Computed properties of ScSeF (P4/nmm)

ScSeF was modelled from LaSeF (P4/nmm) by replacing La by Sc.

How was it computed?
We optimised the atoms and lattice with plane-wave r2SCAN in VASP, keeping the symmetry. We then ran the hybrid HSE06 (VASP) on the result.

Computing times, on virtual CPUs of a shared AMD EPYC server
Method | k-points | One run
r2SCAN (VASP) | 6×6×4 | not given
SCAN (GPAW) | 6×6×4 | 3 min on 2 CPUs
SCAN+rVV10 (VASP) | 6×6×4 | not given
SCAN0 (VASP) | 4×4×2 | not given
HSE06 (VASP) | 4×4×2 | not given
One run is the wall time to compute the 6-atom cell from scratch, at fixed geometry with those k-points, plus any analysis of its bands, orbitals and charges, which differs between methods.

For the thermal conductivity, force constants were fitted to randomly displaced supercells, with k-meshes of their own, for the phonons' Boltzmann equation with three-phonon, four-phonon and isotope scattering. The crystal is perfect, ordered and at its 0 K volume, and conduction and scattering by electrons are left out. With r2SCAN or PBEsol, half of about 90 measured crystals came within a fifth and nine in ten within a factor of 2, not counting the softest and most anharmonic, for which no value is given. Heat that tunnels between modes is added, by Wigner's formula. Where no program gave Born charges under r2SCAN, PBEsol's were used, which in eleven tests changed a value by up to 4%. Where vibrations are sensitive to thermal motion, as here, PBEsol has typically come out a sixth too low. A learned potential lacks long-range dipole forces, and is typically 10 to 25% from DFT.

Where are the atoms?
The crystal is tetragonal (P4/nmm). Its primitive cell in JSON:
{"lattice_angstrom": [[3.6448, 0.0, 0.0], [0.0, 3.6448, 0.0], [0.0, 0.0, 6.8847]], "species": ["F", "F", "Se", "Se", "Sc", "Sc"], "fractional": [[0.0, 0.0, 0.0], [0.5, 0.5, 0.0], [0.5, 0.0, 0.6406], [0.0, 0.5, 0.3594], [0.5, 0.0, 0.2113], [0.0, 0.5, 0.7887]]}

What does the calculation predict?
Property | Method and value
Band gap (eV) | r2SCAN gives 0.92, HSE06 gives 1.41
Formation energy (eV/atom) | r2SCAN gives −2.859
Volume per atom (Å³) | r2SCAN gives 15.24
Mean lattice thermal conductivity at 300 K (W/(m K)) | r2SCAN gives 3.64

In r2SCAN the gap is direct; the valence edge is mainly Se p; the conduction edge is mainly Sc d. SCAN0 typically makes a semiconductor's gap 0.7 eV too wide. The hybrid SCAN0 in the program VASP disagrees on the band gap, giving 2.35 eV. LDA+SOC in the program GPAW disagrees on the band gap, giving 0.33 eV.

What is known of its stability?
At 0 K, r2SCAN finds no imaginary vibration at the zone centre.